Relaxed structures: Mn3FeNi12

One point defect at a time was put into Mn3FeNi12: Mn vacancy (site 1 of 2); Fe-on-Mn antisite (site 2 of 2); H interstitial. The perfect cell has 32 atoms. Its lattice was held, and the atoms relaxed.

Mn3FeNi12 (Cmmm), spin-polarized, relaxed in r2SCAN:
{"group": "Cmmm", "cell": {"a": 7.08, "b": 14.157, "c": 3.539}, "sites": [["Fe", "2b", 0, 0.5, 0], ["Mn", "2a", 0, 0, 0], ["Mn", "4i", 0, 0.2492, 0], ["Ni", "4f", 0.25, 0.25, 0.5], ["Ni", "4h", 0.2458, 0.5, 0.5], ["Ni", "4j", 0, 0.1242, 0.5], ["Ni", "4j", 0, 0.3765, 0.5], ["Ni", "8p", 0.2471, 0.3762, 0]]}

Mn3FeNi12 (Cmmm), spin-polarized, relaxed in PBEsol:
{"group": "Cmmm", "cell": {"a": 7.004, "b": 14.029, "c": 3.5}, "sites": [["Fe", "2b", 0, 0.5, 0], ["Mn", "2a", 0, 0, 0], ["Mn", "4i", 0, 0.2493, 0], ["Ni", "4f", 0.25, 0.25, 0.5], ["Ni", "4h", 0.2467, 0.5, 0.5], ["Ni", "4j", 0, 0.1243, 0.5], ["Ni", "4j", 0, 0.3761, 0.5], ["Ni", "8p", 0.2478, 0.3759, 0]]}

A neutral Mn vacancy (site 1 of 2) in Mn3FeNi12 (Cmmm), 32-atom cell, spin-polarized, relaxed in r2SCAN:
{"group": "Amm2", "cell": {"a": 7.079, "b": 7.08, "c": 14.157}, "sites": [["Fe", "2a", 0, 0, 0.4985], ["Fe", "2b", 0.5, 0, 0.5012], ["Mn", "2a", 0, 0, 0.002], ["Mn", "2a", 0, 0, 0.2492], ["Mn", "2b", 0.5, 0, 0.2493], ["Mn", "2b", 0.5, 0, 0.7509], ["Mn", "2b", 0.5, 0, 0.9985], ["Ni", "4c", 0.2447, 0, 0.8736], ["Ni", "4c", 0.2465, 0, 0.6252], ["Ni", "4c", 0.2491, 0, 0.3757], ["Ni", "4c", 0.2496, 0, 0.1251], ["Ni", "4d", 0, 0.2422, 0.6262], ["Ni", "4d", 0, 0.248, 0.8742], ["Ni", "4e", 0.5, 0.2466, 0.6243], ["Ni", "4e", 0.5, 0.248, 0.3756], ["Ni", "8f", 0.2447, 0.2445, 0.7499], ["Ni", "8f", 0.2491, 0.2458, 0.5]]}

A neutral Mn vacancy (site 1 of 2) in Mn3FeNi12 (Cmmm), 32-atom cell, spin-polarized, relaxed in PBEsol:
{"group": "Amm2", "cell": {"a": 7.001, "b": 7.004, "c": 14.029}, "sites": [["Fe", "2a", 0, 0, 0.4984], ["Fe", "2b", 0.5, 0, 0.5018], ["Mn", "2a", 0, 0, 0.0018], ["Mn", "2a", 0, 0, 0.2492], ["Mn", "2b", 0.5, 0, 0.2495], ["Mn", "2b", 0.5, 0, 0.7507], ["Mn", "2b", 0.5, 0, 0.9982], ["Ni", "4c", 0.2459, 0, 0.8739], ["Ni", "4c", 0.2466, 0, 0.6254], ["Ni", "4c", 0.2493, 0, 0.3753], ["Ni", "4c", 0.2497, 0, 0.125], ["Ni", "4d", 0, 0.2443, 0.626], ["Ni", "4d", 0, 0.2484, 0.8742], ["Ni", "4e", 0.5, 0.2476, 0.6247], ["Ni", "4e", 0.5, 0.2484, 0.3753], ["Ni", "8f", 0.2458, 0.2458, 0.75], ["Ni", "8f", 0.2493, 0.2469, 0.5]]}

A neutral Fe-on-Mn antisite (site 2 of 2) in Mn3FeNi12 (Cmmm), 32-atom cell, spin-polarized, relaxed in r2SCAN:
{"group": "Cmmm", "cell": {"a": 7.08, "b": 14.157, "c": 7.079}, "sites": [["Fe", "2a", 0, 0, 0], ["Fe", "2b", 0, 0.5, 0], ["Fe", "2c", 0, 0.5, 0.5], ["Mn", "2d", 0, 0, 0.5], ["Mn", "4i", 0, 0.2499, 0], ["Mn", "4j", 0, 0.2492, 0.5], ["Ni", "8m", 0.25, 0.25, 0.2496], ["Ni", "8n", 0, 0.1233, 0.2478], ["Ni", "8n", 0, 0.3771, 0.2496], ["Ni", "8o", 0.2479, 0.5, 0.2482], ["Ni", "8p", 0.2494, 0.3772, 0], ["Ni", "8q", 0.2476, 0.3765, 0.5]]}

A neutral Fe-on-Mn antisite (site 2 of 2) in Mn3FeNi12 (Cmmm), 32-atom cell, spin-polarized, relaxed in PBEsol:
{"group": "Cmmm", "cell": {"a": 7.004, "b": 14.029, "c": 7.001}, "sites": [["Fe", "2a", 0, 0, 0], ["Fe", "2b", 0, 0.5, 0], ["Fe", "2c", 0, 0.5, 0.5], ["Mn", "2d", 0, 0, 0.5], ["Mn", "4i", 0, 0.2498, 0], ["Mn", "4j", 0, 0.2496, 0.5], ["Ni", "8m", 0.25, 0.25, 0.2497], ["Ni", "8n", 0, 0.1238, 0.2485], ["Ni", "8n", 0, 0.3766, 0.2497], ["Ni", "8o", 0.2484, 0.5, 0.2486], ["Ni", "8p", 0.2495, 0.3767, 0], ["Ni", "8q", 0.2483, 0.3761, 0.5]]}

A neutral H interstitial in Mn3FeNi12 (Cmmm), 32-atom cell, spin-polarized, relaxed in r2SCAN:
33
Lattice="0 0 -7.0789 -7.08 0 0 -3.54 7.0785 0" pbc="T T T"
Fe -3.54 0.001 -7.078
Ni -5.285 1.747 -7.075
Ni -1.795 1.747 -7.075
Ni -8.835 5.332 -7.074
Ni -5.325 5.332 -7.074
Mn -7.08 3.527 -6.998
Ni -5.281 0 -5.309
Ni -1.799 0 -5.309
Ni -7.08 1.741 -5.309
Ni -3.54 1.745 -5.309
Ni -5.291 3.539 -5.309
Ni -1.789 3.539 -5.309
Ni -7.08 5.347 -5.309
Ni -3.54 5.322 -5.309
Mn -7.08 3.527 -3.62
Fe -3.54 0.001 -3.54
Ni -5.285 1.747 -3.544
Ni -1.795 1.747 -3.544
Mn -3.54 3.551 -3.537
Ni -8.835 5.332 -3.544
Ni -5.325 5.332 -3.544
Mn -3.54 7.077 -3.537
Ni -5.28 0 -1.77
Ni -1.8 0 -1.77
Ni -3.54 1.75 -1.77
Ni -7.08 1.751 -1.77
H -7.08 3.547 -1.77
Ni -5.302 3.539 -1.77
Ni -1.778 3.539 -1.77
Ni -7.08 5.341 -1.77
Ni -3.54 5.317 -1.77
Mn -3.54 3.551 -0.002
Mn -3.54 7.077 -0.002

A neutral H interstitial in Mn3FeNi12 (Cmmm), 32-atom cell, spin-polarized, relaxed in PBEsol:
33
Lattice="0 0 -7.0007 -7.0036 0 0 -3.5018 7.0147 0" pbc="T T T"
Fe -3.502 0.002 -7
Ni -5.233 1.736 -6.996
Ni -1.771 1.736 -6.996
Ni -8.744 5.279 -6.996
Ni -5.263 5.279 -6.996
Mn -7.004 3.498 -6.924
Ni -5.23 0 -5.251
Ni -1.774 0 -5.251
Ni -7.004 1.729 -5.251
Ni -3.502 1.735 -5.251
Ni -5.236 3.507 -5.251
Ni -1.768 3.507 -5.251
Ni -7.004 5.291 -5.251
Ni -3.502 5.273 -5.251
Mn -7.004 3.498 -3.577
Fe -3.502 0.002 -3.501
Ni -5.233 1.736 -3.505
Ni -1.771 1.736 -3.505
Mn -3.502 3.517 -3.5
Ni -8.744 5.279 -3.505
Ni -5.263 5.279 -3.505
Mn -3.502 7.013 -3.5
Ni -5.23 0 -1.75
Ni -1.774 0 -1.75
Ni -7.004 1.73 -1.75
Ni -3.502 1.736 -1.75
H -7.004 3.511 -1.75
Ni -5.236 3.507 -1.75
Ni -1.768 3.507 -1.75
Ni -7.004 5.292 -1.75
Ni -3.502 5.271 -1.75
Mn -3.502 3.517 -0.001
Mn -3.502 7.013 -0.001
